Relaxed structures: BaZrTe6

Sheets with different numbers of (001) layers were taken from layered BaZrTe6, stacked as in the bulk. Indices refer to the conventional cell of the ordered crystal (Amm2). Each sheet stands free in vacuum, and its atoms and in-plane lattice relaxed.

A sheet of BaZrTe6 (Amm2), 1 layer, relaxed in PBE+D3(BJ) (VASP):
8
Lattice="4.3534 0 0 0 4.3084 0 0 0 22.5823" pbc="T T F"
Te 2.177 0 6.545
Te 0 2.154 6.456
Ba 0 0 9.419
Te 2.177 2.154 10.925
Te 0 0 12.925
Zr 2.177 2.154 13.872
Te 2.177 0 16.08
Te 0 2.154 16.071

A sheet of BaZrTe6 (Amm2), 2 layers, relaxed in PBE+D3(BJ) (VASP):
16
Lattice="4.3553 0 0 0 4.2972 0 0 0 35.6315" pbc="T T F"
Te 0 2.149 6.43
Te 2.178 0 6.55
Ba 0 0 9.413
Te 2.178 2.149 10.917
Te 0 0 12.928
Zr 2.178 2.149 13.868
Te 2.178 0 16.071
Te 0 2.149 16.057
Te 2.178 2.149 19.532
Te 0 0 19.61
Ba 2.178 0 22.47
Te 0 2.149 23.978
Te 2.178 0 25.977
Zr 0 2.149 26.923
Te 0 0 29.133
Te 2.178 2.149 29.122
